Relaxed structures: W3Mo2N5

Biaxial strain was applied to W3Mo2N5 in the (100) plane. Positive strain is tensile. Indices refer to the conventional cell of the ordered crystal (Cm). On the hexagonal axes of the simpler crystal in which Mo and W aren't told apart, (100) is of the type {30-32}. The atoms and the rest of the lattice relaxed, so that the only stress is the imposed one.

W3Mo2N5 (Cm), -1% biaxial strain in the (100) plane, relaxed in r2SCAN:
{"group": "Cm", "cell": {"a": 7.63, "b": 2.83, "c": 9.858, "beta": 109.26}, "sites": [["Mo", "2a", 0.0991, 0, 0.9017], ["Mo", "2a", 0.3988, 0.5, 0.0979], ["N", "2a", 0.1044, 0.5, 0.7287], ["N", "2a", 0.1955, 0, 0.1381], ["N", "2a", 0.3014, 0.5, 0.5334], ["N", "2a", 0.3984, 0, 0.9296], ["N", "2a", 0.4993, 0.5, 0.3359], ["W", "2a", 0.0019, 0.5, 0.5008], ["W", "2a", 0.1986, 0.5, 0.2986], ["W", "2a", 0.3026, 0, 0.702]]}

W3Mo2N5 (Cm), -1% biaxial strain in the (100) plane, relaxed in PBEsol:
{"group": "Cm", "cell": {"a": 7.593, "b": 2.818, "c": 9.797, "beta": 109.17}, "sites": [["Mo", "2a", 0.0995, 0, 0.9017], ["Mo", "2a", 0.399, 0.5, 0.098], ["N", "2a", 0.1031, 0.5, 0.7299], ["N", "2a", 0.1964, 0, 0.1367], ["N", "2a", 0.301, 0.5, 0.5335], ["N", "2a", 0.3985, 0, 0.9304], ["N", "2a", 0.4998, 0.5, 0.335], ["W", "2a", 0.0016, 0.5, 0.5007], ["W", "2a", 0.1991, 0.5, 0.2984], ["W", "2a", 0.302, 0, 0.7022]]}

W3Mo2N5 (Cm), -0.5% biaxial strain in the (100) plane, relaxed in r2SCAN:
{"group": "Cm", "cell": {"a": 7.596, "b": 2.845, "c": 9.908, "beta": 109.3}, "sites": [["Mo", "2a", 0.0987, 0, 0.9016], ["Mo", "2a", 0.3985, 0.5, 0.0979], ["N", "2a", 0.1046, 0.5, 0.728], ["N", "2a", 0.1956, 0, 0.1388], ["N", "2a", 0.3015, 0.5, 0.5334], ["N", "2a", 0.3986, 0, 0.9294], ["N", "2a", 0.4992, 0.5, 0.3364], ["W", "2a", 0.0019, 0.5, 0.5007], ["W", "2a", 0.1985, 0.5, 0.2985], ["W", "2a", 0.3029, 0, 0.7019]]}

W3Mo2N5 (Cm), -0.5% biaxial strain in the (100) plane, relaxed in PBEsol:
{"group": "Cm", "cell": {"a": 7.56, "b": 2.832, "c": 9.847, "beta": 109.22}, "sites": [["Mo", "2a", 0.0992, 0, 0.9017], ["Mo", "2a", 0.3987, 0.5, 0.0979], ["N", "2a", 0.1033, 0.5, 0.7294], ["N", "2a", 0.1966, 0, 0.1373], ["N", "2a", 0.3011, 0.5, 0.5335], ["N", "2a", 0.3987, 0, 0.9303], ["N", "2a", 0.4997, 0.5, 0.3355], ["W", "2a", 0.0016, 0.5, 0.5007], ["W", "2a", 0.199, 0.5, 0.2983], ["W", "2a", 0.3021, 0, 0.7021]]}

W3Mo2N5 (Cm), +0.5% biaxial strain in the (100) plane, relaxed in r2SCAN:
{"group": "Cm", "cell": {"a": 7.529, "b": 2.873, "c": 10.008, "beta": 109.35}, "sites": [["Mo", "2a", 0.0975, 0, 0.9015], ["Mo", "2a", 0.3977, 0.5, 0.0978], ["N", "2a", 0.1053, 0.5, 0.7263], ["N", "2a", 0.1959, 0, 0.1405], ["N", "2a", 0.3021, 0.5, 0.5332], ["N", "2a", 0.3987, 0, 0.929], ["N", "2a", 0.499, 0.5, 0.3377], ["W", "2a", 0.0021, 0.5, 0.5004], ["W", "2a", 0.1981, 0.5, 0.2984], ["W", "2a", 0.3036, 0, 0.7018]]}

W3Mo2N5 (Cm), +0.5% biaxial strain in the (100) plane, relaxed in PBEsol:
{"group": "Cm", "cell": {"a": 7.496, "b": 2.86, "c": 9.946, "beta": 109.3}, "sites": [["Mo", "2a", 0.0984, 0, 0.9016], ["Mo", "2a", 0.3979, 0.5, 0.0977], ["N", "2a", 0.1039, 0.5, 0.7281], ["N", "2a", 0.1968, 0, 0.1386], ["N", "2a", 0.3016, 0.5, 0.5335], ["N", "2a", 0.399, 0, 0.9299], ["N", "2a", 0.4995, 0.5, 0.3366], ["W", "2a", 0.0017, 0.5, 0.5005], ["W", "2a", 0.1986, 0.5, 0.2981], ["W", "2a", 0.3026, 0, 0.702]]}

W3Mo2N5 (Cm), +1% biaxial strain in the (100) plane, relaxed in r2SCAN:
{"group": "Cm", "cell": {"a": 7.498, "b": 2.888, "c": 10.058, "beta": 109.38}, "sites": [["Mo", "2a", 0.0965, 0, 0.9014], ["Mo", "2a", 0.3974, 0.5, 0.0979], ["N", "2a", 0.1056, 0.5, 0.7252], ["N", "2a", 0.1962, 0, 0.1414], ["N", "2a", 0.3025, 0.5, 0.5331], ["N", "2a", 0.3985, 0, 0.9288], ["N", "2a", 0.499, 0.5, 0.3384], ["W", "2a", 0.0022, 0.5, 0.5003], ["W", "2a", 0.198, 0.5, 0.2983], ["W", "2a", 0.304, 0, 0.7018]]}

W3Mo2N5 (Cm), +1% biaxial strain in the (100) plane, relaxed in PBEsol:
{"group": "Cm", "cell": {"a": 7.464, "b": 2.875, "c": 9.996, "beta": 109.31}, "sites": [["Mo", "2a", 0.0978, 0, 0.9015], ["Mo", "2a", 0.3975, 0.5, 0.0977], ["N", "2a", 0.1043, 0.5, 0.7272], ["N", "2a", 0.1969, 0, 0.1395], ["N", "2a", 0.3019, 0.5, 0.5335], ["N", "2a", 0.3991, 0, 0.9297], ["N", "2a", 0.4995, 0.5, 0.3373], ["W", "2a", 0.0017, 0.5, 0.5004], ["W", "2a", 0.1983, 0.5, 0.298], ["W", "2a", 0.3029, 0, 0.702]]}

W3Mo2N5 (Cm), +1% biaxial strain in the (100) plane, other dimensions held, relaxed in r2SCAN:
{"group": "Cm", "cell": {"a": 7.572, "b": 2.888, "c": 10.058, "beta": 109.49}, "sites": [["Mo", "2a", 0.0969, 0, 0.9016], ["Mo", "2a", 0.3977, 0.5, 0.0978], ["N", "2a", 0.1063, 0.5, 0.7255], ["N", "2a", 0.1952, 0, 0.1412], ["N", "2a", 0.3025, 0.5, 0.533], ["N", "2a", 0.3987, 0, 0.9288], ["N", "2a", 0.4986, 0.5, 0.3382], ["W", "2a", 0.0022, 0.5, 0.5004], ["W", "2a", 0.1979, 0.5, 0.2984], ["W", "2a", 0.304, 0, 0.7018]]}

W3Mo2N5 (Cm), +1% biaxial strain in the (100) plane, other dimensions held, relaxed in PBEsol:
{"group": "Cm", "cell": {"a": 7.536, "b": 2.875, "c": 9.996, "beta": 109.43}, "sites": [["Mo", "2a", 0.0982, 0, 0.9017], ["Mo", "2a", 0.3978, 0.5, 0.0977], ["N", "2a", 0.1047, 0.5, 0.7273], ["N", "2a", 0.1961, 0, 0.1393], ["N", "2a", 0.3018, 0.5, 0.5334], ["N", "2a", 0.3992, 0, 0.9297], ["N", "2a", 0.4991, 0.5, 0.337], ["W", "2a", 0.0018, 0.5, 0.5004], ["W", "2a", 0.1984, 0.5, 0.2981], ["W", "2a", 0.3029, 0, 0.702]]}
